Relaxed structures: Ga2S3

In Ga2S3, every S atom was replaced by Se or Te. Each began in the structure of Ga2S3, and the atoms and the lattice relaxed within its symmetry.

Ga2S3 (Imm2), relaxed in PBEsol (our DFT code) (doubtful: two programs disagree under PBEsol):
{"group": "Imm2", "cell": {"a": 3.649, "b": 11.025, "c": 5.291}, "sites": [["Ga", "4d", 0, 0.1592, 0.0005], ["S", "2a", 0, 0, 0.2532], ["S", "4d", 0, 0.3382, 0.2289]]}

Ga2S3 (Imm2), relaxed in AM05 (SIESTA):
{"group": "Imm2", "cell": {"a": 3.676, "b": 11.112, "c": 5.363}, "sites": [["Ga", "4d", 0, 0.1595, 0.0011], ["S", "2a", 0, 0, 0.251], ["S", "4d", 0, 0.3383, 0.2295]]}

Ga2Se3 (Imm2), relaxed in r2SCAN (our DFT code):
{"group": "Imm2", "cell": {"a": 3.856, "b": 11.651, "c": 5.633}, "sites": [["Ga", "4d", 0, 0.1602, 0.9987], ["Se", "2a", 0, 0, 0.7489], ["Se", "4d", 0, 0.339, 0.7708]]}

Ga2Se3 (Imm2), relaxed in AM05 (SIESTA):
{"group": "Imm2", "cell": {"a": 3.871, "b": 11.686, "c": 5.651}, "sites": [["Ga", "4d", 0, 0.1603, 0.0021], ["Se", "2a", 0, 0, 0.2572], ["Se", "4d", 0, 0.3421, 0.2253]]}

Ga2Te3 (Imm2), relaxed in r2SCAN (our DFT code):
{"group": "Imm2", "cell": {"a": 4.185, "b": 12.641, "c": 6.102}, "sites": [["Ga", "4d", 0, 0.1616, 0.0018], ["Te", "2a", 0, 0, 0.255], ["Te", "4d", 0, 0.3415, 0.2268]]}

Ga2Te3 (Imm2), relaxed in AM05 (SIESTA):
{"group": "Imm2", "cell": {"a": 4.187, "b": 12.606, "c": 6.07}, "sites": [["Ga", "4d", 0, 0.1618, 0.0023], ["Te", "2a", 0, 0, 0.2636], ["Te", "4d", 0, 0.3456, 0.2219]]}

Ga2Se3 (Imm2), held on the lattice of Ga2S3, relaxed in r2SCAN (our DFT code):
{"group": "Imm2", "cell": {"a": 3.676, "b": 11.132, "c": 5.359}, "sites": [["Ga", "4d", 0, 0.1596, 0.0031], ["Se", "2a", 0, 0, 0.2767], ["Se", "4d", 0, 0.3487, 0.2145]]}

Ga2Se3 (Imm2), held on the lattice of Ga2S3, relaxed in PBEsol (our DFT code):
{"group": "Imm2", "cell": {"a": 3.649, "b": 11.025, "c": 5.291}, "sites": [["Ga", "4d", 0, 0.3401, 0.9959], ["Se", "2b", 0, 0.5, 0.7129], ["Se", "4d", 0, 0.1468, 0.7916]]}

Ga2Se3 (Imm2), held on the lattice of Ga2S3, relaxed in AM05 (SIESTA):
{"group": "Imm2", "cell": {"a": 3.676, "b": 11.112, "c": 5.363}, "sites": [["Ga", "4d", 0, 0.34, 0.9959], ["Se", "2b", 0, 0.5, 0.7155], ["Se", "4d", 0, 0.1473, 0.7903]]}
